Computed properties of W2MoSeS3Te2 (Cm)

W2MoSeS3Te2 was derived from W2MoS4Te2 (Cm; itself made from WS2 by substitution) by replacing 25% of the S by Se in an ordered pattern.

How was it computed?
VASP relaxed the cell in HSE06+D3, with PBE PAW potentials (S, Se, Mo_sv, Te_GW, W_sv), a 450 eV cutoff, Gaussian smearing of 0.02 eV, 25% exact exchange screened at 0.2 1/Å, and energies, forces and stresses corrected to twice the k-points along each axis by r2SCAN's change. A copy was also relaxed with r2SCAN+D3(BJ) (VASP).

Computing times, on virtual CPUs of a shared Intel Xeon server
Method | k-points | One run
HSE06+D3 (VASP) | 4×2×4 | 8.2 min on 16 CPUs
r2SCAN+D3(BJ) (VASP) | 7×4×7 | 4.4 min on 2 CPUs
One run is the wall time to compute the 9-atom cell from scratch, at fixed geometry with those k-points, plus any analysis of its bands, orbitals and charges, which differs between methods. Semilocal runs correct the energies, forces and stresses of HSE06+D3 (VASP) for a coarse k-mesh, and a single run's time leaves them out.

Spin-orbit coupling is left out of the properties listed below, though the crystal holds Te and W. The formation energy's elemental references include the S8 molecule. HSE06+D3 (VASP): In tests on layered crystals, this functional mostly had a layer's own lattice within 1%, but put the layers 2 to 3% too far apart. The HSE06+D3 k-mesh is coarse, which can put its gap about 0.1 eV off.

What does the calculation predict?
Band gap (eV): HSE06+D3 gives 1.33, r2SCAN+D3(BJ) gives 0.89
Formation energy (eV/atom): r2SCAN+D3(BJ) gives −0.646
Volume per atom (Å³): HSE06+D3 gives 20.56, r2SCAN+D3(BJ) gives 20.82

In HSE06+D3 the gap is indirect; the valence edge is mainly W d and Mo d. The machine-learned potential PET-OMAD-S+D3(BJ) disagrees on the volume per atom, giving 18.91 Å³.

What is known of its stability?
At 0 K, the machine-learned potential PET-OMAD-S+D3(BJ) finds no imaginary vibration in a supercell of 72 atoms. Its HSE06+D3 energy of mixing from W2MoS4Te2 and W2MoSe4Te2 in the Cm structure is −7 meV/atom.

Where are the atoms?
The crystal is monoclinic (Cm). Its primitive cell in POSCAR format:
W2MoSeS3Te2
1.0
3.2776 0 0
0 -6.9604 0.0405
-1.6388 2.402 -8.1233
Se S Mo Te W
1 3 1 2 2
Direct
0.2527 0.2525 0.5054
0.8631 0.7837 0.7262
0.9178 0.242 0.8356
0.5816 0.2287 0.1633
0.6666 0.0053 0.3331
0.1934 0.7254 0.3868
0.519 0.7215 0.038
0.3386 0.0122 0.6772
0.9984 0.0104 0.9968